Crystal record: Ti2Ir4Ni2B (I4/mmm)

Ti2Ir4Ni2B was derived from Ti2Rh4Ni2B (I4/mmm) by replacing Rh by Ir.

Our DFT code relaxed the cell in PBEsol, with our DFT code's soft PAW datasets, plane waves to 420 eV, Gaussian smearing of 0.1 eV. A copy was also relaxed with the hybrid HSE06 (our DFT code), the machine-learned potential MACE-MPA-0 and BEEF-vdW (VASP).

Computing times, on virtual CPUs of a shared AMD EPYC server
Method | k-points | One run
PBEsol (our DFT code) | 8×8×8 | 42 s on 1 CPU
BEEF-vdW (VASP) | 8×8×8 | not given
r2SCAN (our DFT code) | 8×8×8 | 31 s on 1 CPU
HSE06 (our DFT code) | 8×8×8 | 83 s on 8 CPUs
MACE-MPA-0 | n/a | under 1 s on 1 CPU
One run is the wall time to compute the 9-atom cell from scratch, at fixed geometry with those k-points, plus any analysis of its bands, orbitals and charges, which differs between methods.

The properties listed below are for a state with no moment on Ni. HSE06 tends to make a metal's bands too wide and its moments too large, so a GGA is often nearer to measurement. BEEF-vdW is a GGA with nonlocal correlation for dispersion forces, fitted with surface chemistry in mind. The density of states is a broadened average over interpolated bands, and can be 20% or more from the value at the Fermi level itself.

The crystal is tetragonal (I4/mmm). Its primitive cell in POSCAR format:
Ti2Ir4Ni2B
1.0
0 3.7106 -3.9284
0 3.7106 3.9284
3.9284 -3.7106 0
B Ti Ni Ir
1 2 2 4
Direct
0 0 0
0.75 0.25 0.5
0.25 0.75 0.5
0.261 0.261 0
0.739 0.739 0
0.2589 0.2589 0.5178
0.7411 0.7411 0.4822
0.2589 0.7411 0
0.7411 0.2589 0

Property | PBEsol | HSE06 | MACE-MPA-0 | BEEF-vdW
Formation energy (eV/atom) | −0.632 | −0.705 | −0.628 | −0.608
Volume per atom (Å³) | 12.73 | 12.74 | 13.15 | 13.26
Bulk modulus (GPa) | 276 | n/a | 265 | n/a
Density of states at E_F (states/eV per atom) | 0.63 | 0.50 | n/a | 0.66
Shear modulus (GPa) | 108 | n/a | 107 | n/a
Debye temperature from elasticity (K) | 391 | n/a | 392 | n/a
Highest phonon at Γ (cm⁻¹) | 731 | n/a | 711 | n/a

It has no band gap in PBEsol, and the states at the Fermi level are mainly Ir d and Ni d. It has none in HSE06 either.

At 0 K, PBEsol finds no imaginary vibration at the zone centre.